Sc2CuGa2 (Amm2)

This crystal was derived from Sc2NiGa2 (Amm2) by replacing Ni by Cu.

The geometry is from r2SCAN (VASP, 500 eV cutoff) under symmetry constraints. Values from PBEsol (VASP) and the machine-learned potential MACE-MPA-0 follow a separate relaxation.

Computing times, on virtual CPUs of a shared Intel Xeon server
Method | k-points | One run
r2SCAN (VASP) | 11×9×9 | 3.2 min on 12 CPUs
PBEsol (VASP) | 11×9×9 | 2.6 min on 2 CPUs
MACE-MPA-0 | n/a | under 1 s on 1 CPU
One run is the wall time to compute the 5-atom cell from scratch, at fixed geometry with those k-points, plus any analysis of its bands, orbitals and charges, which differs between methods.

The density of states is a broadened average over interpolated bands, and can be 20% or more from the value at the Fermi level itself.

The crystal is orthorhombic (Amm2). Its primitive cell in POSCAR format:
Sc2CuGa2
1.0
0 3.179 0
6.5721 0 2.0786
6.5721 0 -2.0786
Sc Cu Ga
2 1 2
Direct
0 0.9941 0.9941
0 0.7595 0.7595
0.5 0.5765 0.5765
0.5 0.381 0.381
0.5 0.1738 0.1738

Property | r2SCAN | PBEsol | MACE-MPA-0
Formation energy (eV/atom) | −0.559 | −0.543 | −0.524
Volume per atom (Å³) | 17.37 | 16.93 | 17.63
Bulk modulus (GPa) | n/a | n/a | 80
Density of states at E_F (states/eV per atom) | 0.64 | 0.73 | n/a

It has no band gap in r2SCAN, and the states at the Fermi level are mainly Sc d.

At 0 K, MACE-MPA-0 finds it unstable, with imaginary vibration in a supercell of 80 atoms (down to 53i cm⁻¹).